Relaxed structures: ZrSiO4

In ZrSiO4, a fraction x of the Zr atoms was replaced by Hf. Every composition used one cell of 12 atoms with 2 of these sites, and the atoms and the lattice relaxed.

HfSiO4 (I41/amd), relaxed in LDA (Quantum ESPRESSO):
{"group": "I4_1/amd", "origin": 2, "cell": {"a": 6.524, "c": 5.922}, "sites": [["Hf", "4b", 0, 0.25, 0.375], ["O", "16h", 0, 0.0649, 0.693], ["Si", "4a", 0, 0.25, 0.875]]}
